SrGe2 (I41/amd)

The starting structure is a calculated one from the Alexandria database (agm002152132).

Structure relaxed by r2SCAN in our DFT code. Relaxed separately: PBEsol (our DFT code).

Computing times, on virtual CPUs of a shared AMD EPYC server
Method | k-points | One run
r2SCAN (our DFT code) | 8×8×8 | 69 s on 1 CPU
PBEsol (our DFT code) | 8×8×8 | 38 s on 1 CPU
r2SCAN+D3(BJ) (VASP) | 8×8×8 | not given
HSE06 (our DFT code) | 7×7×7 | 79 s on 6 CPUs
HSEsol (our DFT code) | 7×7×7 | 72 s on 6 CPUs
One run is the wall time to compute the 6-atom cell from scratch, at fixed geometry with those k-points, plus any analysis of its bands, orbitals and charges, which differs between methods.

The plasma energy is the unscreened one, from the bands' slopes on the Fermi surface, which was sampled on a fine grid of its own, and not on the k-mesh. It is not the plasmon's energy, which is shifted by transitions between bands. Among metals that have been measured, Drude fits to optical data mostly come within 10% of such values for simple and noble metals. They are up to about 40% lower for transition metals and their compounds, and lower still for strongly correlated ones. The mean over directions is a root mean square. The product ρλ of resistivity and mean free path follows from the Fermi surface alone, which was sampled on a fine grid of its own, and not on the k-mesh. It assumes one mean free path λ for all electrons, and gives neither ρ nor λ by itself. The smaller it is, the less resistivity a thin film's or wire's surfaces add. As a guide to real films it is rough: among metals that have been measured, fits to resistivity against thickness match it for some, and are larger for most, at times tenfold. The mean over directions is a harmonic one, and can be far from the value in any one direction: here the values in the basal plane and along c differ by a factor of up to 1.8.

The crystal is tetragonal (I41/amd). Its primitive cell in JSON:
{"lattice_angstrom": [[0.0, -4.6161, 0.0], [-4.6161, 0.0, 0.0], [2.3081, -2.3081, -7.1749]], "species": ["Ge", "Ge", "Ge", "Ge", "Sr", "Sr"], "fractional": [[0.9151, 0.0849, 0.1698], [0.8349, 0.6651, 0.3302], [0.6651, 0.8349, 0.6698], [0.0849, 0.9151, 0.8302], [0.25, 0.25, 0.5], [0.5, 0.5, 0.0]]}

At 0 K, PBEsol finds an imaginary vibration in a supercell of 162 atoms, which may only come from too few k-points.

Property | r2SCAN | PBEsol
Formation energy (eV/atom) | −0.536 | −0.522
Volume per atom (Å³) | 25.48 | 24.83
Drude plasma energy (mean over directions), in eV | 3.57 | 3.55
Resistivity times mean free path, ρλ (mean over directions), in 10⁻¹⁶ Ω m² | 23.7 | 23.1

It has no band gap in r2SCAN. It has none in HSE06 or HSEsol either. Local-orbital vdW-DF2 in the program SIESTA disagrees on the volume per atom, giving 29.08 Å³. VdW-DF2 in the program VASP disagrees on the volume per atom, giving 28.75 Å³.

A sample of this composition has been made, with a cell that fits P-3m1 (quoted by Wang et al., 2015).